Relaxed structures: InGa5Sc2N8

In InGa5Sc2N8, one Sc atom in 4 (site 1 of 2) was replaced by Zn or Pb. All runs used one cell of 32 atoms, in which the atoms and the lattice relaxed.

Zn substituting for Sc (site 1 of 2) in InGa5Sc2N8 (P-42m), 1 in 4, relaxed in PBEsol:
{"group": "I-4m2", "cell": {"a": 6.486, "c": 18.833}, "sites": [["Ga", "4f", 0, 0.5, 0.5013], ["Ga", "16j", 0.2479, 0.2479, 0.8798], ["In", "2c", 0, 0.5, 0.25], ["In", "2d", 0, 0.5, 0.75], ["N", "8i", 0, 0.2409, 0.8204], ["N", "8i", 0, 0.2433, 0.3215], ["N", "8i", 0, 0.256, 0.0611], ["N", "8i", 0, 0.2599, 0.5628], ["Sc", "2b", 0, 0, 0.5], ["Sc", "4e", 0, 0, 0.251], ["Zn", "2a", 0, 0, 0]]}

Pb substituting for Sc (site 1 of 2) in InGa5Sc2N8 (P-42m), 1 in 4, relaxed in PBEsol:
{"group": "I-4m2", "cell": {"a": 6.591, "c": 18.844}, "sites": [["Ga", "4f", 0, 0.5, 0.501], ["Ga", "16j", 0.2457, 0.2475, 0.6229], ["In", "2c", 0, 0.5, 0.25], ["In", "2d", 0, 0.5, 0.75], ["N", "8i", 0, 0.2383, 0.3185], ["N", "8i", 0, 0.2442, 0.8212], ["N", "8i", 0, 0.2591, 0.5625], ["N", "8i", 0, 0.276, 0.0675], ["Pb", "2a", 0, 0, 0], ["Sc", "2b", 0, 0, 0.5], ["Sc", "4e", 0, 0, 0.2475]]}
